Relaxed structures: HfZrSeTe3

In HfZrSeTe3, one Te atom in 18 (site 2 of 3) was replaced by As, Sb or I. All runs used one cell of 36 atoms, in which the atoms and the lattice relaxed.

HfZrSeTe3 (Cm), relaxed in rVV10:
{"group": "Cm", "cell": {"a": 15.012, "b": 3.962, "c": 6.849, "beta": 117.12}, "sites": [["Hf", "2a", 0.0051, 0, 0.9985], ["Se", "2a", 0.1175, 0, 0.7853], ["Te", "2a", 0.1382, 0.5, 0.3037], ["Te", "2a", 0.3665, 0, 0.7053], ["Te", "2a", 0.3679, 0.5, 0.1968], ["Zr", "2a", 0.0048, 0.5, 0.5105]]}

As substituting for Te (site 2 of 3) in HfZrSeTe3 (Cm), 1 in 18, relaxed in r2SCAN+D3(BJ):
36
Lattice="4.4237 5.8587 5.993 -4.4237 5.8587 -5.993 -10.4666 5.8587 6.1512" pbc="T T T"
Zr -5.952 7.827 -3.045
Te -8.55 7.81 -1.735
Te -4.877 5.859 -1.155
Te -4.905 9.766 -1.14
Hf -0.099 3.992 -0.06
Hf -0.099 7.725 -0.06
Hf -0.074 11.717 0.011
Hf -7.532 9.777 0.11
Se -2.385 3.916 1.323
Se -2.385 7.801 1.323
Se -2.375 11.717 1.318
Se -9.844 9.758 1.401
Te 1.088 1.968 1.745
Te 1.088 9.75 1.745
Te 1.088 5.859 1.79
Te -6.369 7.816 1.848
Te -6.413 11.717 1.876
Zr -1.528 9.749 2.948
Zr -1.548 5.859 2.965
Zr -9.019 7.814 3.048
Zr -9.144 11.717 3.125
Te -4.15 5.859 4.268
Te -11.598 7.822 4.343
Te -4.126 9.766 4.258
Te -11.598 15.613 4.343
As -11.398 11.717 4.458
Te -7.928 5.859 4.919
Te -0.482 7.81 4.853
Te -7.92 9.754 4.922
Te -7.92 13.681 4.922
Hf -3.109 7.799 6.103
Hf -3.072 11.717 6.063
Se -5.42 7.819 7.394
Se -5.39 11.717 7.384
Te -1.945 9.76 7.841
Zr -4.595 9.762 9.041

As substituting for Te (site 2 of 3) in HfZrSeTe3 (Cm), 1 in 18, relaxed in rVV10:
36
Lattice="4.4079 5.9257 6.0218 -4.4079 5.9257 -6.0218 -10.5105 5.9257 6.2409" pbc="T T T"
Zr -5.946 7.92 -3.047
Te -8.579 7.898 -1.729
Te -4.849 5.926 -1.132
Te -4.881 9.878 -1.117
Hf -0.108 4.041 -0.064
Hf -0.108 7.811 -0.064
Hf -0.076 11.851 0.017
Hf -7.549 9.888 0.144
Se -2.426 3.961 1.334
Se -2.426 7.891 1.334
Se -2.413 11.851 1.327
Se -9.897 9.87 1.441
Te 1.111 1.99 1.768
Te 1.109 5.926 1.809
Te 1.111 9.861 1.768
Te -6.36 7.907 1.901
Te -6.406 11.851 1.931
Zr -1.56 5.926 2.993
Zr -1.539 9.857 2.975
Zr -9.046 7.901 3.107
Zr -9.179 11.851 3.186
Te -4.196 5.926 4.304
Te -4.171 9.879 4.293
Te -11.658 7.911 4.41
Te -11.658 15.792 4.41
As -11.478 11.851 4.514
Te -0.473 7.899 4.904
Te -7.933 5.926 5.001
Te -7.93 9.867 5.007
Te -7.93 13.836 5.007
Hf -3.098 11.851 6.119
Hf -3.141 7.889 6.166
Se -5.489 7.908 7.463
Se -5.458 11.851 7.454
Te -1.952 9.87 7.923
Zr -4.638 9.876 9.128

Sb substituting for Te (site 2 of 3) in HfZrSeTe3 (Cm), 1 in 18, relaxed in r2SCAN+D3(BJ):
36
Lattice="4.4181 5.8722 5.9883 -4.4181 5.8722 -5.9883 -10.4876 5.8722 6.1714" pbc="T T T"
Zr -5.968 7.841 -3.02
Te -8.56 7.829 -1.717
Te -4.89 5.872 -1.142
Te -4.903 9.786 -1.132
Hf -0.082 3.945 -0.015
Hf -0.082 7.799 -0.015
Hf -0.073 11.744 0.011
Hf -7.528 9.795 0.119
Se -2.382 3.921 1.337
Se -2.382 7.824 1.337
Se -2.373 11.744 1.325
Se -9.838 9.773 1.412
Te 1.083 1.957 1.762
Te 1.079 5.872 1.775
Te 1.083 9.788 1.762
Te -6.373 7.831 1.861
Te -6.394 11.744 1.873
Zr -1.558 5.872 2.981
Zr -1.55 9.776 2.968
Zr -9.015 7.83 3.065
Zr -9.08 11.744 3.095
Te -4.152 5.872 4.278
Te -4.142 9.788 4.271
Sb -11.651 11.744 4.345
Te -11.608 7.832 4.356
Te -11.608 15.656 4.356
Te -7.942 5.872 4.943
Te -0.484 7.83 4.856
Te -7.943 9.782 4.942
Te -7.943 13.707 4.942
Hf -3.11 7.822 6.107
Hf -3.092 11.744 6.079
Se -5.42 7.843 7.4
Se -5.404 11.744 7.401
Te -1.955 9.786 7.85
Zr -4.597 9.787 9.053

Sb substituting for Te (site 2 of 3) in HfZrSeTe3 (Cm), 1 in 18, relaxed in rVV10:
36
Lattice="4.4175 5.9324 6.0287 -4.4175 5.9324 -6.0287 -10.5364 5.9324 6.2501" pbc="T T T"
Zr -5.981 7.924 -3.035
Te -8.607 7.909 -1.723
Te -4.878 5.932 -1.131
Te -4.889 9.886 -1.12
Hf -0.084 3.986 -0.014
Hf -0.084 7.879 -0.014
Hf -0.079 11.865 0.013
Hf -7.556 9.895 0.141
Se -2.422 3.962 1.344
Se -2.422 7.903 1.344
Se -2.414 11.865 1.332
Se -9.901 9.876 1.442
Te 1.108 1.976 1.785
Te 1.105 5.932 1.798
Te 1.108 9.889 1.785
Te -6.371 7.911 1.902
Te -6.391 11.865 1.916
Zr -1.569 5.932 3.01
Zr -1.564 9.873 2.994
Zr -9.048 7.909 3.114
Zr -9.112 11.865 3.146
Te -4.198 5.932 4.312
Te -4.189 9.888 4.305
Te -11.677 7.914 4.41
Sb -11.724 11.865 4.395
Te -11.677 15.816 4.41
Te -0.472 7.911 4.908
Te -7.953 5.932 5.016
Te -7.952 9.882 5.017
Te -7.952 13.848 5.017
Hf -3.119 11.865 6.138
Hf -3.139 7.902 6.169
Se -5.483 7.922 7.471
Se -5.468 11.865 7.472
Te -1.954 9.886 7.931
Zr -4.63 9.888 9.142

I substituting for Te (site 2 of 3) in HfZrSeTe3 (Cm), 1 in 18, relaxed in r2SCAN+D3(BJ):
36
Lattice="4.4789 5.8966 6.0236 -4.4789 5.8966 -6.0236 -10.5312 5.8966 6.1342" pbc="T T T"
Zr -6.07 7.843 -3.028
Te -8.663 7.861 -1.757
Te -4.977 5.897 -1.181
Te -4.97 9.826 -1.179
Hf -7.581 9.81 0.028
Hf -0.045 3.842 0.089
Hf -0.045 7.951 0.089
Se -2.373 3.924 1.313
Se -2.373 7.869 1.313
Se -2.401 11.793 1.33
Se -9.882 9.841 1.387
Te 1.076 5.897 1.747
Te 1.079 1.941 1.796
Te -6.427 7.858 1.808
Te 1.079 9.852 1.796
Te -6.379 11.793 1.783
Zr -8.92 11.793 2.937
Zr -1.56 5.897 2.974
Zr -9.05 7.872 3.038
Zr -1.591 9.847 2.996
Te -4.156 5.897 4.251
Te -11.66 7.867 4.332
Te -4.184 9.829 4.267
I -11.642 11.793 4.337
Te -11.66 15.719 4.332
Te -0.492 7.863 4.844
Te -7.996 5.897 4.911
Te -8.002 9.842 4.897
Te -8.002 13.744 4.897
Hf 4.391 5.897 6.018
Hf -3.102 7.88 6.052
Hf -3.129 11.793 6.113
Se -5.403 7.848 7.41
Se -5.417 11.793 7.416
Te -1.948 9.832 7.832
Zr -4.571 9.818 9.061

I substituting for Te (site 2 of 3) in HfZrSeTe3 (Cm), 1 in 18, relaxed in rVV10:
36
Lattice="4.4681 5.9535 6.0546 -4.4681 5.9535 -6.0546 -10.5706 5.9535 6.2137" pbc="T T T"
Zr -6.067 7.914 -3.029
Te -8.699 7.937 -1.759
Te -4.95 5.953 -1.156
Te -4.945 9.921 -1.155
Hf -7.599 9.903 0.048
Hf -0.052 3.874 0.095
Hf -0.052 8.033 0.095
Se -2.414 3.961 1.324
Se -2.414 7.946 1.324
Se -2.442 11.907 1.341
Se -9.939 9.933 1.415
Te 1.107 1.959 1.818
Te 1.103 5.953 1.768
Te 1.107 9.947 1.818
Te -6.366 11.907 1.826
Te -6.415 7.933 1.854
Zr -1.569 5.953 3
Zr -1.599 9.947 3.025
Zr -8.944 11.907 2.974
Zr -9.076 7.952 3.089
Te -4.202 5.953 4.278
Te -4.231 9.924 4.296
Te -11.722 7.941 4.384
I -11.696 11.907 4.394
Te -11.722 15.873 4.384
Te -0.477 7.939 4.9
Te -7.997 5.953 4.989
Te -8.005 9.94 4.97
Te -8.005 13.874 4.97
Hf 4.377 5.953 6.047
Hf -3.131 7.957 6.103
Hf -3.163 11.907 6.174
Se -5.471 7.927 7.47
Se -5.484 11.907 7.479
Te -1.947 9.927 7.909
Zr -4.608 9.909 9.143
